Relaxed structures: CaRuNiSi2

Films of CaRuNiSi2 with (100) faces were cut to different thicknesses. Each has the bulk's composition, and bare surfaces. The in-plane lattice was held at the bulk's, and all atoms relaxed.

CaRuNiSi2 (I-4m2), relaxed in PBEsol:
{"group": "I-4m2", "cell": {"a": 3.951, "c": 10.015}, "sites": [["Ca", "2a", 0, 0, 0], ["Ni", "2c", 0, 0.5, 0.25], ["Ru", "2d", 0, 0.5, 0.75], ["Si", "4e", 0, 0, 0.3733]]}

The (100) surface of CaRuNiSi2 (I-4m2), 4.0 Å film, relaxed in r2SCAN:
10
Lattice="3.9736 0 0 0 10.0756 0 0 0 14.9755" pbc="T T F"
Si 1.987 8.902 6.331
Ru 0 7.698 6.412
Si 1.987 1.388 6.577
Ca 1.987 4.862 6.555
Ni 0 2.339 6.931
Ni 1.987 7.377 8.045
Si 0 6.426 8.399
Ca 0 9.9 8.421
Ru 1.987 2.66 8.563
Si 0 3.864 8.644

The (100) surface of CaRuNiSi2 (I-4m2), 4.0 Å film, relaxed in PBEsol:
10
Lattice="3.9505 0 0 0 10.0158 0 0 0 14.9755" pbc="T T F"
Si 1.975 8.855 6.326
Ru 0 7.637 6.431
Si 1.975 1.365 6.557
Ca 1.975 4.845 6.568
Ni 0 2.338 6.916
Ni 1.975 7.345 8.06
Si 0 6.373 8.418
Ca 0 9.852 8.408
Ru 1.975 2.629 8.545
Si 0 3.848 8.65

The (100) surface of CaRuNiSi2 (I-4m2), 5.9 Å film, relaxed in r2SCAN:
15
Lattice="3.9736 0 0 0 10.0756 0 0 0 16.951" pbc="T T F"
Si 1.987 1.344 6.448
Ca 1.987 5.067 6.398
Si 1.987 8.77 6.421
Ru 0 7.601 6.567
Ni 0 2.371 6.734
Ru 1.987 2.566 8.475
Si 0 3.838 8.475
Si 0 6.331 8.475
Ni 1.987 7.538 8.475
Ca 0 10.024 8.475
Ni 0 2.371 10.217
Ru 0 7.601 10.384
Si 1.987 1.344 10.503
Si 1.987 8.77 10.53
Ca 1.987 5.067 10.553

The (100) surface of CaRuNiSi2 (I-4m2), 5.9 Å film, relaxed in PBEsol:
15
Lattice="3.9505 0 0 0 10.0158 0 0 0 16.951" pbc="T T F"
Ca 1.975 5.043 6.417
Si 1.975 8.735 6.426
Si 1.975 1.311 6.458
Ru 0 7.554 6.57
Ni 0 2.359 6.739
Ru 1.975 2.547 8.475
Si 0 3.827 8.475
Si 0 6.288 8.475
Ni 1.975 7.501 8.475
Ca 0 9.96 8.475
Ni 0 2.359 10.212
Ru 0 7.554 10.381
Si 1.975 1.311 10.492
Ca 1.975 5.043 10.534
Si 1.975 8.735 10.525

The (100) surface of CaRuNiSi2 (I-4m2), 7.9 Å film, relaxed in r2SCAN:
20
Lattice="3.9736 0 0 0 10.0756 0 0 0 18.9265" pbc="T T F"
Si 1.987 1.39 6.442
Ca 1.987 5.022 6.404
Si 1.987 8.756 6.383
Ru 0 7.575 6.566
Ni 0 2.406 6.739
Ca 0 10.062 8.337
Ru 1.987 2.565 8.506
Si 0 3.795 8.53
Si 0 6.31 8.478
Ni 1.987 7.534 8.45
Si 1.987 1.273 10.449
Ru 0 7.602 10.42
Si 1.987 8.833 10.397
Ni 0 2.496 10.476
Ca 1.987 5.024 10.589
Ni 1.987 7.444 12.188
Ru 1.987 2.537 12.361
Si 0 3.719 12.544
Si 0 6.428 12.484
Ca 0 10.06 12.522

The (100) surface of CaRuNiSi2 (I-4m2), 7.9 Å film, relaxed in PBEsol:
20
Lattice="3.9505 0 0 0 10.0158 0 0 0 18.9265" pbc="T T F"
Ca 1.975 5.018 6.431
Si 1.975 8.727 6.406
Si 1.975 1.34 6.452
Ru 0 7.535 6.589
Ni 0 2.384 6.738
Ca 0 9.999 8.359
Ru 1.975 2.544 8.496
Si 0 3.781 8.524
Si 0 6.266 8.493
Ni 1.975 7.493 8.466
Si 1.975 1.258 10.434
Ru 0 7.552 10.43
Si 1.975 8.789 10.403
Ni 0 2.485 10.461
Ca 1.975 4.991 10.568
Ni 1.975 7.392 12.188
Ru 1.975 2.527 12.338
Ca 0 0.01 12.495
Si 0 3.719 12.521
Si 0 6.348 12.474
